Relaxed structures: BaAg2SiSe2Te2

A uniaxial stress strained BaAg2SiSe2Te2 along [001]. Positive strain is tensile. Indices refer to the conventional cell of the ordered crystal (Fmm2). The atoms and the rest of the lattice relaxed, so that the only stress is the imposed one.

BaAg2SiSe2Te2 (Fmm2), relaxed in PBEsol (VASP):
{"group": "Fmm2", "cell": {"a": 10.007, "b": 10.552, "c": 8.459}, "sites": [["Ag", "8b", 0.25, 0.25, 0.4995], ["Ba", "4a", 0, 0, 0.2306], ["Se", "8d", 0.19, 0, 0.5668], ["Si", "4a", 0, 0, 0.715], ["Te", "8c", 0, 0.1959, 0.8852]]}

BaAg2SiSe2Te2 (Fmm2), relaxed in SOGGA (VASP):
{"group": "Fmm2", "cell": {"a": 9.964, "b": 10.527, "c": 8.334}, "sites": [["Ag", "8b", 0.25, 0.25, 0.0029], ["Ba", "4a", 0, 0, 0.229], ["Se", "8d", 0.1908, 0, 0.5649], ["Si", "4a", 0, 0, 0.7145], ["Te", "8c", 0, 0.197, 0.8846]]}

BaAg2SiSe2Te2 (Fmm2), +1% uniaxial strain along [001], relaxed in HSE06 (VASP):
{"group": "Fmm2", "cell": {"a": 10.138, "b": 10.67, "c": 8.74}, "sites": [["Ag", "8b", 0.25, 0.25, 0.4928], ["Ba", "4a", 0, 0, 0.2345], ["Se", "8d", 0.186, 0, 0.5727], ["Si", "4a", 0, 0, 0.7159], ["Te", "8c", 0, 0.1913, 0.8835]]}

BaAg2SiSe2Te2 (Fmm2), +1% uniaxial strain along [001], relaxed in PBEsol (VASP):
{"group": "Fmm2", "cell": {"a": 9.989, "b": 10.52, "c": 8.543}, "sites": [["Ag", "8b", 0.25, 0.25, 0.4993], ["Ba", "4a", 0, 0, 0.2303], ["Se", "8d", 0.1899, 0, 0.5675], ["Si", "4a", 0, 0, 0.7151], ["Te", "8c", 0, 0.1958, 0.8848]]}

BaAg2SiSe2Te2 (Fmm2), +1% uniaxial strain along [001], relaxed in r2SCAN (VASP):
{"group": "Fmm2", "cell": {"a": 10.112, "b": 10.686, "c": 8.708}, "sites": [["Ag", "8b", 0.25, 0.25, 0.4937], ["Ba", "4a", 0, 0, 0.2336], ["Se", "8d", 0.1872, 0, 0.5723], ["Si", "4a", 0, 0, 0.7157], ["Te", "8c", 0, 0.1925, 0.8835]]}

BaAg2SiSe2Te2 (Fmm2), +1% uniaxial strain along [001], relaxed in SOGGA (VASP):
{"group": "Fmm2", "cell": {"a": 9.948, "b": 10.497, "c": 8.417}, "sites": [["Ag", "8b", 0.25, 0.25, 0.0025], ["Ba", "4a", 0, 0, 0.2289], ["Se", "8d", 0.1906, 0, 0.5656], ["Si", "4a", 0, 0, 0.7146], ["Te", "8c", 0, 0.1968, 0.8844]]}

BaAg2SiSe2Te2 (Fmm2), +2% uniaxial strain along [001], relaxed in HSE06 (VASP):
{"group": "Fmm2", "cell": {"a": 10.115, "b": 10.635, "c": 8.827}, "sites": [["Ag", "8b", 0.25, 0.25, 0.493], ["Ba", "4a", 0, 0, 0.2338], ["Se", "8d", 0.1861, 0, 0.5736], ["Si", "4a", 0, 0, 0.716], ["Te", "8c", 0, 0.1915, 0.8828]]}

BaAg2SiSe2Te2 (Fmm2), +2% uniaxial strain along [001], relaxed in PBEsol (VASP):
{"group": "Fmm2", "cell": {"a": 9.97, "b": 10.487, "c": 8.628}, "sites": [["Ag", "8b", 0.25, 0.25, 0.499], ["Ba", "4a", 0, 0, 0.2299], ["Se", "8d", 0.1898, 0, 0.5683], ["Si", "4a", 0, 0, 0.7152], ["Te", "8c", 0, 0.1958, 0.8843]]}

BaAg2SiSe2Te2 (Fmm2), +2% uniaxial strain along [001], relaxed in r2SCAN (VASP):
{"group": "Fmm2", "cell": {"a": 10.09, "b": 10.653, "c": 8.795}, "sites": [["Ag", "8b", 0.25, 0.25, 0.4938], ["Ba", "4a", 0, 0, 0.2331], ["Se", "8d", 0.1872, 0, 0.5731], ["Si", "4a", 0, 0, 0.7158], ["Te", "8c", 0, 0.1926, 0.8829]]}

BaAg2SiSe2Te2 (Fmm2), +2% uniaxial strain along [001], relaxed in SOGGA (VASP):
{"group": "Fmm2", "cell": {"a": 9.932, "b": 10.466, "c": 8.5}, "sites": [["Ag", "8b", 0.25, 0.25, 0.0021], ["Ba", "4a", 0, 0, 0.2287], ["Se", "8d", 0.1904, 0, 0.5663], ["Si", "4a", 0, 0, 0.7147], ["Te", "8c", 0, 0.1967, 0.8841]]}

BaAg2SiSe2Te2 (Fmm2), +3% uniaxial strain along [001], relaxed in HSE06 (VASP):
{"group": "Fmm2", "cell": {"a": 10.092, "b": 10.601, "c": 8.913}, "sites": [["Ag", "8b", 0.25, 0.25, 0.4931], ["Ba", "4a", 0, 0, 0.233], ["Se", "8d", 0.1862, 0, 0.5745], ["Si", "4a", 0, 0, 0.7162], ["Te", "8c", 0, 0.1917, 0.882]]}

BaAg2SiSe2Te2 (Fmm2), +3% uniaxial strain along [001], relaxed in PBEsol (VASP):
{"group": "Fmm2", "cell": {"a": 9.951, "b": 10.455, "c": 8.712}, "sites": [["Ag", "8b", 0.25, 0.25, 0.4989], ["Ba", "4a", 0, 0, 0.2294], ["Se", "8d", 0.1898, 0, 0.5691], ["Si", "4a", 0, 0, 0.7153], ["Te", "8c", 0, 0.1958, 0.8838]]}

BaAg2SiSe2Te2 (Fmm2), +3% uniaxial strain along [001], relaxed in r2SCAN (VASP):
{"group": "Fmm2", "cell": {"a": 10.068, "b": 10.618, "c": 8.881}, "sites": [["Ag", "8b", 0.25, 0.25, 0.4939], ["Ba", "4a", 0, 0, 0.2324], ["Se", "8d", 0.1873, 0, 0.5739], ["Si", "4a", 0, 0, 0.7159], ["Te", "8c", 0, 0.1927, 0.8822]]}

BaAg2SiSe2Te2 (Fmm2), +3% uniaxial strain along [001], relaxed in SOGGA (VASP):
{"group": "Fmm2", "cell": {"a": 9.915, "b": 10.434, "c": 8.584}, "sites": [["Ag", "8b", 0.25, 0.25, 0.0018], ["Ba", "4a", 0, 0, 0.2284], ["Se", "8d", 0.1903, 0, 0.5671], ["Si", "4a", 0, 0, 0.7148], ["Te", "8c", 0, 0.1966, 0.8838]]}

BaAg2SiSe2Te2 (Fmm2), +3% uniaxial strain along [001], other dimensions held, relaxed in HSE06 (VASP):
{"group": "Fmm2", "cell": {"a": 10.16, "b": 10.705, "c": 8.913}, "sites": [["Ag", "8b", 0.25, 0.25, 0.4904], ["Ba", "4a", 0, 0, 0.2355], ["Se", "8d", 0.1853, 0, 0.5747], ["Si", "4a", 0, 0, 0.7164], ["Te", "8c", 0, 0.1904, 0.8832]]}

BaAg2SiSe2Te2 (Fmm2), +3% uniaxial strain along [001], other dimensions held, relaxed in PBEsol (VASP):
{"group": "Fmm2", "cell": {"a": 10.007, "b": 10.552, "c": 8.712}, "sites": [["Ag", "8b", 0.25, 0.25, 0.4962], ["Ba", "4a", 0, 0, 0.2317], ["Se", "8d", 0.1892, 0, 0.5695], ["Si", "4a", 0, 0, 0.7156], ["Te", "8c", 0, 0.1947, 0.8849]]}

BaAg2SiSe2Te2 (Fmm2), +3% uniaxial strain along [001], other dimensions held, relaxed in r2SCAN (VASP):
{"group": "Fmm2", "cell": {"a": 10.132, "b": 10.724, "c": 8.881}, "sites": [["Ag", "8b", 0.25, 0.25, 0.491], ["Ba", "4a", 0, 0, 0.2349], ["Se", "8d", 0.1865, 0, 0.5743], ["Si", "4a", 0, 0, 0.7162], ["Te", "8c", 0, 0.1915, 0.8834]]}

BaAg2SiSe2Te2 (Fmm2), +3% uniaxial strain along [001], other dimensions held, relaxed in SOGGA (VASP):
{"group": "Fmm2", "cell": {"a": 9.964, "b": 10.528, "c": 8.584}, "sites": [["Ag", "8b", 0.25, 0.25, 0.4991], ["Ba", "4a", 0, 0, 0.2306], ["Se", "8d", 0.1899, 0, 0.5676], ["Si", "4a", 0, 0, 0.7151], ["Te", "8c", 0, 0.1955, 0.8847]]}
